Crystal record: ScAlNb2O8 (Cm)

ScAlNb2O8 was modelled from LuAlNb2O8 (Cm; itself made from AlTaO4 by substitution) by replacing Lu by Sc.

How was it computed?
The geometry is from r2SCAN (VASP, 520 eV cutoff) under symmetry constraints. Single-point runs followed with the hybrid HSE06 (VASP). Values from PBE (VASP) follow a separate relaxation.

Computing times, on virtual CPUs of a shared server
Method | k-points | One run
r2SCAN (VASP) | 7×7×4 | not given
r2SCAN (GPAW) | 7×7×4 | 11 min on 8 CPUs
PBE (VASP) | 7×7×4 | not given
rSCAN (VASP) | 7×7×4 | not given
HSE06 (VASP) | 4×4×2 | not given
One run is the wall time to compute the 12-atom cell from scratch, at fixed geometry with those k-points, plus any analysis of its bands, orbitals and charges, which differs between methods.

Where are the atoms?
{"space_group": "Cm (No. 8)", "abc_angstrom": [12.509, 3.841, 6.679], "angles": [90, 107.18, 90], "sites": [["O", "2a", 0.6321, 0, 0.2121], ["O", "2a", 0.3588, 0, 0.8058], ["O", "2a", 0.0574, 0, 0.8553], ["O", "2a", 0.9507, 0, 0.1326], ["O", "2a", 0.8668, 0, 0.4985], ["O", "2a", 0.1438, 0, 0.5199], ["O", "2a", 0.7369, 0, 0.841], ["O", "2a", 0.2481, 0, 0.1265], ["Al", "2a", 0.1993, 0, 0.8084], ["Nb", "2a", 0.1064, 0, 0.2373], ["Nb", "2a", 0.8996, 0, 0.7782], ["Sc", "2a", 0.8001, 0, 0.1843]]}

What is known of its stability?
At 0 K, the machine-learned potential MACE-MPA-0 finds no imaginary vibration at the zone centre.

What does the calculation predict?
Property | Method and value
Band gap (eV) | r2SCAN gives 3.74, HSE06 gives 4.83, PBE gives 3.29
Formation energy (eV/atom) | r2SCAN gives −3.238, PBE gives −2.967
Volume per atom (Å³) | r2SCAN gives 12.77, PBE gives 13.04
Harmonic-mean electron mass (m_e) | r2SCAN gives 1.157, PBE gives 1.173

In r2SCAN the gap is indirect; the valence edge is mainly O p; the conduction edge is mainly Nb d.